Relaxed structures: CaMgTi4O8

In CaMgTi4O8, every Mg atom was replaced by Zn, Sr or Cd. Each began in the structure of CaMgTi4O8, and the atoms and the lattice relaxed within its symmetry.

CaMgTi4O8 (Amm2), relaxed in r2SCAN+D3(BJ):
{"group": "Amm2", "cell": {"a": 9.957, "b": 2.952, "c": 9.624}, "sites": [["Ca", "2a", 0, 0, 0.8791], ["Mg", "2b", 0.5, 0, 0.1199], ["O", "2a", 0, 0, 0.5628], ["O", "2b", 0.5, 0, 0.4659], ["O", "4c", 0.1461, 0, 0.2679], ["O", "4c", 0.2496, 0, 0.9961], ["O", "4c", 0.369, 0, 0.7255], ["Ti", "4c", 0.1873, 0, 0.6234], ["Ti", "4c", 0.322, 0, 0.3731]]}

CaZnTi4O8 (Amm2), relaxed in PBEsol:
{"group": "Amm2", "cell": {"a": 10.005, "b": 2.941, "c": 9.603}, "sites": [["Ca", "2a", 0, 0, 0.8794], ["O", "2a", 0, 0, 0.5635], ["O", "2b", 0.5, 0, 0.4688], ["O", "4c", 0.1452, 0, 0.2675], ["O", "4c", 0.2463, 0, 0.9941], ["O", "4c", 0.3668, 0, 0.7264], ["Ti", "4c", 0.1861, 0, 0.6233], ["Ti", "4c", 0.3213, 0, 0.3726], ["Zn", "2b", 0.5, 0, 0.1206]]}

CaZnTi4O8 (Amm2), relaxed in r2SCAN+D3(BJ):
{"group": "Amm2", "cell": {"a": 9.986, "b": 2.955, "c": 9.61}, "sites": [["Ca", "2a", 0, 0, 0.8788], ["O", "2a", 0, 0, 0.5626], ["O", "2b", 0.5, 0, 0.469], ["O", "4c", 0.146, 0, 0.2673], ["O", "4c", 0.2456, 0, 0.994], ["O", "4c", 0.3673, 0, 0.7264], ["Ti", "4c", 0.1866, 0, 0.6231], ["Ti", "4c", 0.3212, 0, 0.3735], ["Zn", "2b", 0.5, 0, 0.1213]]}

CaZnTi4O8 (Amm2), relaxed in HSE06:
{"group": "Amm2", "cell": {"a": 9.931, "b": 3.042, "c": 9.494}, "sites": [["Ca", "2a", 0, 0, 0.8758], ["O", "2a", 0, 0, 0.5586], ["O", "2b", 0.5, 0, 0.4673], ["O", "4c", 0.1507, 0, 0.2633], ["O", "4c", 0.2317, 0, 0.9876], ["O", "4c", 0.3662, 0, 0.73], ["Ti", "4c", 0.1897, 0, 0.6216], ["Ti", "4c", 0.3168, 0, 0.3822], ["Zn", "2b", 0.5, 0, 0.1292]]}

SrCaTi4O8 (Amm2), relaxed in PBEsol:
{"group": "Amm2", "cell": {"a": 10.093, "b": 3.073, "c": 9.756}, "sites": [["Ca", "2a", 0, 0, 0.8808], ["O", "2a", 0, 0, 0.5614], ["O", "2b", 0.5, 0, 0.4236], ["O", "4c", 0.1403, 0, 0.2675], ["O", "4c", 0.2472, 0, 0.0011], ["O", "4c", 0.3481, 0, 0.7375], ["Sr", "2b", 0.5, 0, 0.1194], ["Ti", "4c", 0.1832, 0, 0.6248], ["Ti", "4c", 0.3105, 0, 0.3764]]}

SrCaTi4O8 (Amm2), relaxed in r2SCAN+D3(BJ):
{"group": "Amm2", "cell": {"a": 10.08, "b": 3.113, "c": 9.712}, "sites": [["Ca", "2a", 0, 0, 0.88], ["O", "2a", 0, 0, 0.5602], ["O", "2b", 0.5, 0, 0.4247], ["O", "4c", 0.1407, 0, 0.2675], ["O", "4c", 0.2458, 0, 0.0006], ["O", "4c", 0.3475, 0, 0.7378], ["Sr", "2b", 0.5, 0, 0.1208], ["Ti", "4c", 0.1838, 0, 0.6243], ["Ti", "4c", 0.3093, 0, 0.3771]]}

SrCaTi4O8 (Amm2), relaxed in HSE06:
{"group": "Amm2", "cell": {"a": 10.028, "b": 3.242, "c": 9.506}, "sites": [["Ca", "2a", 0, 0, 0.8799], ["O", "2a", 0, 0, 0.5599], ["O", "2b", 0.5, 0, 0.4261], ["O", "4c", 0.1438, 0, 0.2693], ["O", "4c", 0.2398, 0, 0.9981], ["O", "4c", 0.3462, 0, 0.7356], ["Sr", "2b", 0.5, 0, 0.1238], ["Ti", "4c", 0.1871, 0, 0.6224], ["Ti", "4c", 0.3055, 0, 0.3798]]}

CaCdTi4O8 (Amm2), relaxed in PBEsol:
{"group": "Amm2", "cell": {"a": 10.101, "b": 3.0, "c": 9.687}, "sites": [["Ca", "2a", 0, 0, 0.8803], ["Cd", "2b", 0.5, 0, 0.1221], ["O", "2a", 0, 0, 0.563], ["O", "2b", 0.5, 0, 0.4435], ["O", "4c", 0.1431, 0, 0.2672], ["O", "4c", 0.2422, 0, 0.9961], ["O", "4c", 0.3566, 0, 0.7317], ["Ti", "4c", 0.1832, 0, 0.6239], ["Ti", "4c", 0.3141, 0, 0.3766]]}

CaCdTi4O8 (Amm2), relaxed in r2SCAN+D3(BJ):
{"group": "Amm2", "cell": {"a": 10.064, "b": 3.032, "c": 9.659}, "sites": [["Ca", "2a", 0, 0, 0.8795], ["Cd", "2b", 0.5, 0, 0.1233], ["O", "2a", 0, 0, 0.5614], ["O", "2b", 0.5, 0, 0.4453], ["O", "4c", 0.1438, 0, 0.2666], ["O", "4c", 0.2403, 0, 0.9951], ["O", "4c", 0.3571, 0, 0.7322], ["Ti", "4c", 0.1843, 0, 0.6238], ["Ti", "4c", 0.3137, 0, 0.3776]]}

CaCdTi4O8 (Amm2), relaxed in HSE06:
{"group": "Amm2", "cell": {"a": 9.999, "b": 3.123, "c": 9.529}, "sites": [["Ca", "2a", 0, 0, 0.8778], ["Cd", "2b", 0.5, 0, 0.1275], ["O", "2a", 0, 0, 0.5591], ["O", "2b", 0.5, 0, 0.448], ["O", "4c", 0.1477, 0, 0.2647], ["O", "4c", 0.2306, 0, 0.9901], ["O", "4c", 0.3564, 0, 0.7342], ["Ti", "4c", 0.1875, 0, 0.6225], ["Ti", "4c", 0.3108, 0, 0.3824]]}

CaCdTi4O8 (Amm2), held on the lattice of CaMgTi4O8, relaxed in r2SCAN:
{"group": "Amm2", "cell": {"a": 9.997, "b": 2.965, "c": 9.658}, "sites": [["Ca", "2a", 0, 0, 0.8804], ["Cd", "2b", 0.5, 0, 0.1219], ["O", "2a", 0, 0, 0.5623], ["O", "2b", 0.5, 0, 0.4438], ["O", "4c", 0.1424, 0, 0.2677], ["O", "4c", 0.2412, 0, 0.9958], ["O", "4c", 0.3579, 0, 0.7312], ["Ti", "4c", 0.1835, 0, 0.6245], ["Ti", "4c", 0.3145, 0, 0.3766]]}

CaCdTi4O8 (Amm2), held on the lattice of CaMgTi4O8, relaxed in PBEsol:
{"group": "Amm2", "cell": {"a": 9.972, "b": 2.942, "c": 9.617}, "sites": [["Ca", "2a", 0, 0, 0.8813], ["Cd", "2b", 0.5, 0, 0.1209], ["O", "2a", 0, 0, 0.5634], ["O", "2b", 0.5, 0, 0.4424], ["O", "4c", 0.1415, 0, 0.2681], ["O", "4c", 0.242, 0, 0.9962], ["O", "4c", 0.358, 0, 0.731], ["Ti", "4c", 0.183, 0, 0.6246], ["Ti", "4c", 0.3144, 0, 0.3761]]}

CaCdTi4O8 (Amm2), held on the lattice of CaMgTi4O8, relaxed in r2SCAN+D3(BJ):
{"group": "Amm2", "cell": {"a": 9.957, "b": 2.952, "c": 9.624}, "sites": [["Ca", "2a", 0, 0, 0.8807], ["Cd", "2b", 0.5, 0, 0.1216], ["O", "2a", 0, 0, 0.5624], ["O", "2b", 0.5, 0, 0.4436], ["O", "4c", 0.142, 0, 0.2679], ["O", "4c", 0.2412, 0, 0.9958], ["O", "4c", 0.3583, 0, 0.7311], ["Ti", "4c", 0.1835, 0, 0.6246], ["Ti", "4c", 0.3146, 0, 0.3765]]}

CaCdTi4O8 (Amm2), held on the lattice of CaMgTi4O8, relaxed in HSE06:
{"group": "Amm2", "cell": {"a": 9.91, "b": 3.043, "c": 9.494}, "sites": [["Ca", "2a", 0, 0, 0.8774], ["Cd", "2b", 0.5, 0, 0.1273], ["O", "2a", 0, 0, 0.5585], ["O", "2b", 0.5, 0, 0.4482], ["O", "4c", 0.1461, 0, 0.2643], ["O", "4c", 0.2289, 0, 0.9893], ["O", "4c", 0.3578, 0, 0.7352], ["Ti", "4c", 0.1867, 0, 0.6231], ["Ti", "4c", 0.3117, 0, 0.3824]]}
